Relaxed structures: LaPt2SnP

In LaPt2SnP, one P atom in 6 was replaced by C or As. All runs used one cell of 30 atoms, in which the atoms and the lattice relaxed.

LaPt2SnP (Cmme), relaxed in r2SCAN:
{"group": "Cmme", "cell": {"a": 6.377, "b": 6.381, "c": 10.06}, "sites": [["La", "4g", 0, 0.25, 0.2676], ["P", "4b", 0.25, 0, 0.5], ["Pt", "4a", 0.25, 0, 0], ["Pt", "4g", 0, 0.25, 0.5907], ["Sn", "4g", 0, 0.25, 0.8589]]}

LaPt2SnP (Cmme), relaxed in PBEsol:
{"group": "Cmme", "cell": {"a": 6.3, "b": 6.313, "c": 10.033}, "sites": [["La", "4g", 0, 0.25, 0.268], ["P", "4b", 0.25, 0, 0.5], ["Pt", "4a", 0.25, 0, 0], ["Pt", "4g", 0, 0.25, 0.5918], ["Sn", "4g", 0, 0.25, 0.857]]}

C substituting for P in LaPt2SnP (Cmme), 1 in 6, relaxed in r2SCAN:
{"group": "C222", "cell": {"a": 6.323, "b": 18.929, "c": 10.078}, "sites": [["C", "2d", 0, 0, 0.5], ["La", "4k", 0.25, 0.25, 0.2708], ["La", "8l", 0.2444, 0.0821, 0.7271], ["P", "2c", 0, 0.5, 0.5], ["P", "4h", 0, 0.1659, 0.5], ["P", "4h", 0, 0.3364, 0.5], ["Pt", "2a", 0, 0, 0], ["Pt", "2b", 0, 0.5, 0], ["Pt", "4g", 0, 0.1652, 0], ["Pt", "4g", 0, 0.3343, 0], ["Pt", "4k", 0.25, 0.25, 0.5921], ["Pt", "8l", 0.2371, 0.0782, 0.4138], ["Sn", "4k", 0.25, 0.25, 0.8592], ["Sn", "8l", 0.2485, 0.4169, 0.1448]]}

C substituting for P in LaPt2SnP (Cmme), 1 in 6, relaxed in PBEsol:
{"group": "C222", "cell": {"a": 6.244, "b": 18.723, "c": 10.049}, "sites": [["C", "2d", 0, 0, 0.5], ["La", "4k", 0.25, 0.25, 0.2717], ["La", "8l", 0.2463, 0.0825, 0.7274], ["P", "2c", 0, 0.5, 0.5], ["P", "4h", 0, 0.1665, 0.5], ["P", "4h", 0, 0.3371, 0.5], ["Pt", "2a", 0, 0, 0], ["Pt", "2b", 0, 0.5, 0], ["Pt", "4g", 0, 0.1648, 0], ["Pt", "4g", 0, 0.3349, 0], ["Pt", "4k", 0.25, 0.25, 0.5938], ["Pt", "8l", 0.2345, 0.0775, 0.4137], ["Sn", "4k", 0.25, 0.25, 0.858], ["Sn", "8l", 0.2489, 0.417, 0.1478]]}

As substituting for P in LaPt2SnP (Cmme), 1 in 6, relaxed in r2SCAN:
{"group": "C222", "cell": {"a": 6.404, "b": 19.223, "c": 10.051}, "sites": [["As", "2d", 0, 0, 0.5], ["La", "4k", 0.25, 0.25, 0.2653], ["La", "8l", 0.2486, 0.4163, 0.7329], ["P", "2c", 0, 0.5, 0.5], ["P", "4h", 0, 0.1659, 0.5], ["P", "4h", 0, 0.3312, 0.5], ["Pt", "2a", 0, 0, 0], ["Pt", "2b", 0, 0.5, 0], ["Pt", "4g", 0, 0.168, 0], ["Pt", "4g", 0, 0.332, 0], ["Pt", "4k", 0.25, 0.25, 0.5871], ["Pt", "8l", 0.2399, 0.4129, 0.4047], ["Sn", "4k", 0.25, 0.25, 0.857], ["Sn", "8l", 0.2497, 0.0836, 0.1383]]}

As substituting for P in LaPt2SnP (Cmme), 1 in 6, relaxed in PBEsol:
{"group": "C222", "cell": {"a": 6.338, "b": 18.995, "c": 10.023}, "sites": [["As", "2d", 0, 0, 0.5], ["La", "4k", 0.25, 0.25, 0.2659], ["La", "8l", 0.2487, 0.4162, 0.7327], ["P", "2c", 0, 0.5, 0.5], ["P", "4h", 0, 0.1656, 0.5], ["P", "4h", 0, 0.3312, 0.5], ["Pt", "2a", 0, 0, 0], ["Pt", "2b", 0, 0.5, 0], ["Pt", "4g", 0, 0.168, 0], ["Pt", "4g", 0, 0.3321, 0], ["Pt", "4k", 0.25, 0.25, 0.5886], ["Pt", "8l", 0.2396, 0.4131, 0.4041], ["Sn", "4k", 0.25, 0.25, 0.8552], ["Sn", "8l", 0.2496, 0.0836, 0.1402]]}
